Crystal record: PdAuAgSn2 (P3m1)

This crystal was modelled from PdAuCuSn2 (P3m1; itself made from Pd2AuSn2 by substitution) by replacing Cu by Ag.

The DFT code relaxed the cell in r2SCAN, with the DFT code's soft PAW datasets, plane waves to 500 eV, Gaussian smearing of 0.1 eV. A copy was also relaxed with the hybrid HSE06.

Computing times, on virtual CPUs of a shared AMD EPYC server
Method | k-points | One run
r2SCAN | 10×10×7 | 72 s on 1 CPU
r2SCAN+SOC | 10×10×7 | 2.4 min on 1 CPU
HSE06 | 8×8×6 | 61 s on 6 CPUs
PBEsol+DMFT (w2dynamics) | 12×12×8 | not given
One run is the wall time to compute the 5-atom cell from scratch, at fixed geometry with those k-points, plus any analysis of its bands, orbitals and charges, which differs between methods. DMFT's k-points and times are for primitive cells, which can have fewer atoms, and one run covers its bands and all the iterations of its loop.

A machine-learned potential finds that this structure, once disturbed, distorts and gains at least 9 meV per atom. The plasma energy is the unscreened one, from the bands' slopes on the Fermi surface, which was sampled on a fine grid of its own, and not on the k-mesh. It is not the plasmon's energy, which is shifted by transitions between bands. Among metals that have been measured, Drude fits to optical data mostly come within 10% of such values for simple and noble metals. They are up to about 40% lower for transition metals and their compounds, and lower still for strongly correlated ones. The mean over directions is a root mean square. Spin-orbit coupling can matter with Au: in tests on metals with 5d elements, it lowered the plasma energy by 5% typically and 17% at most. The product ρλ of resistivity and mean free path follows from the Fermi surface alone, which was sampled on a fine grid of its own, and not on the k-mesh. It assumes one mean free path λ for all electrons, and gives neither ρ nor λ by itself. The smaller it is, the less resistivity a thin film's or wire's surfaces add. As a guide to real films it is rough: among metals that have been measured, fits to resistivity against thickness match it for some, and are larger for most, at times tenfold. The mean over directions is a harmonic one, and can be far from the value in any one direction: here the values in the basal plane and along c differ by a factor of up to 1.8. Spin-orbit coupling can matter with Au: in tests on W and Pt, it raised ρλ by 10 to 25%. HSE06 tends to make a metal's bands too wide and its moments too large, so a GGA is often nearer to measurement.

Trigonal, P3m1 (No. 156), with a = 4.540 Å, c = 5.774 Å
Ag 1b (1/3, 2/3, 0.802)
Pd 1a (0, 0, 0.509)
Sn 1b (1/3, 2/3, 0.276), 1c (2/3, 1/3, 0.640)
Au 1a (0, 0, 0.023)

Method | Formation energy (eV/atom) | Volume per atom (Å³) | Drude plasma energy (mean over directions), in eV | Resistivity times mean free path, ρλ (mean over directions), in 10⁻¹⁶ Ω m²
r2SCAN | −0.110 | 20.62 | 5.75 | 14.4
HSE06 | −0.192 | 20.68 | n/a | n/a

It has no band gap in r2SCAN. It has none in HSE06 either. Dynamical mean-field theory (PBEsol+DMFT in w2dynamics; U = 5.1 eV and J = 0.7 eV on Pd d) describes the paramagnet at 600 K. Such results depend on U and J. The paramagnet is a Fermi liquid. It has a mass enhancement of 1.0 and no large unscreened d moment.

At 0 K, the machine-learned potential PET-MAD-S 1.6 finds almost no stiffness against one strain.